Relaxed structures: ZrGeO4

In ZrGeO4, one Ge atom in 4 was replaced by Cu or Zn. All runs used one cell of 24 atoms, in which the atoms and the lattice relaxed.

ZrGeO4 (I41/a), relaxed in HISS:
{"group": "I4_1/a", "origin": 2, "cell": {"a": 4.846, "c": 10.501}, "sites": [["Ge", "4b", 0, 0.25, 0.625], ["O", "16f", 0.1701, 0.4837, 0.2934], ["Zr", "4a", 0, 0.25, 0.125]]}

Cu substituting for Ge in ZrGeO4 (I41/a), 1 in 4, spin-polarized, relaxed in r2SCAN:
24
Lattice="-2.4644 -2.509 -5.2599 2.4644 2.509 -5.2599 4.7681 -4.8571 0" pbc="T T T"
O 3.66 -3.235 -9.652
O 1.072 -1.614 -9.723
Ge 2.344 -4.897 -7.828
Cu 2.424 0.04 -7.527
O 1.517 -1.44 -7.09
O 3.242 -3.598 -6.998
O 5.714 -3.603 -6.164
O 3.903 -1.174 -6.164
O 0.786 -3.639 -6.132
O -0.866 -1.299 -6.132
Ge 0 -0.001 -5.301
Zr -2.416 -2.478 -5.233
Zr 2.335 -2.459 -5.233
O 1.312 -0.815 -4.463
O 3.492 -4.051 -4.392
O 1.239 -3.292 -3.463
O 6.055 -3.201 -3.526
O -1.32 -1.646 -3.463
O 3.562 -1.576 -3.526
Zr 2.424 0.04 -2.714
Zr 2.344 -4.897 -2.647
O 0.867 -0.988 -1.83
O 3.91 -3.688 -1.738
Ge 2.384 -2.427 -0.041

Cu substituting for Ge in ZrGeO4 (I41/a), 1 in 4, spin-polarized, relaxed in PBEsol:
24
Lattice="-2.4669 -2.5136 -5.2245 2.4669 2.5136 -5.2245 4.7507 -4.8443 0" pbc="T T T"
O 3.646 -3.231 -9.574
O 1.066 -1.608 -9.643
Ge 2.33 -4.89 -7.758
Cu 2.421 0.046 -7.46
O 1.502 -1.437 -7.025
O 3.249 -3.587 -6.932
O 0.793 -3.636 -6.111
O 5.718 -3.588 -6.139
O -0.884 -1.3 -6.111
O 3.875 -1.165 -6.139
Ge 0 -0.001 -5.278
Zr -2.415 -2.482 -5.19
Zr 2.324 -2.453 -5.19
O 1.31 -0.814 -4.418
O 3.48 -4.035 -4.349
O 1.235 -3.292 -3.457
O 6.037 -3.193 -3.516
O -1.327 -1.644 -3.457
O 3.556 -1.56 -3.516
Zr 2.421 0.046 -2.694
Zr 2.33 -4.89 -2.644
O 0.873 -0.985 -1.8
O 3.877 -3.68 -1.707
Ge 2.376 -2.422 -0.054

Zn substituting for Ge in ZrGeO4 (I41/a), 1 in 4, spin-polarized, relaxed in r2SCAN:
24
Lattice="-2.4671 -2.4637 -5.2624 2.4671 2.4637 -5.2624 4.9349 -4.9282 0" pbc="T T T"
O 3.717 -3.297 -9.651
O 1.13 -1.612 -9.676
Zr 0 -2.464 -7.88
Zn 2.467 0 -7.883
O 3.296 -3.621 -7.025
O 1.582 -1.445 -6.998
O 0.815 -3.667 -6.112
O 5.798 -3.603 -6.132
O -0.815 -1.261 -6.112
O 4.072 -1.325 -6.132
Zr 2.475 -7.354 -5.265
Zr 2.46 -2.502 -5.265
Ge 0.053 0.021 -5.26
Ge 4.882 -0.021 -5.26
O 3.685 -4.095 -4.388
O 1.337 -0.852 -4.413
O 1.437 -3.35 -3.538
O 6.25 -3.298 -3.496
O -1.436 -1.578 -3.538
O 3.619 -1.63 -3.496
Zr 2.468 -4.928 -2.644
Ge 4.935 -2.464 -2.64
O 4.107 -3.771 -1.762
O 0.886 -1.019 -1.735

Zn substituting for Ge in ZrGeO4 (I41/a), 1 in 4, spin-polarized, relaxed in PBEsol:
24
Lattice="-2.4621 -2.4593 -5.2377 2.4621 2.4593 -5.2377 4.9251 -4.9194 0" pbc="T T T"
O 3.711 -3.306 -9.592
O 1.12 -1.605 -9.623
Zr 0 -2.459 -7.836
Zn 2.462 0 -7.845
O 3.302 -3.615 -6.979
O 1.575 -1.443 -6.954
O 0.827 -3.664 -6.097
O 5.792 -3.583 -6.112
O -0.826 -1.255 -6.097
O 4.058 -1.337 -6.112
Zr 2.476 -7.342 -5.24
Zr 2.449 -2.496 -5.24
Ge 0.055 0.025 -5.236
Ge 4.87 -0.026 -5.236
O 3.676 -4.073 -4.354
O 1.343 -0.855 -4.385
O 1.434 -3.346 -3.528
O 6.241 -3.307 -3.492
O -1.434 -1.573 -3.528
O 3.609 -1.613 -3.492
Zr 2.463 -4.919 -2.64
Ge 4.925 -2.46 -2.63
O 4.086 -3.764 -1.741
O 0.888 -1.017 -1.716
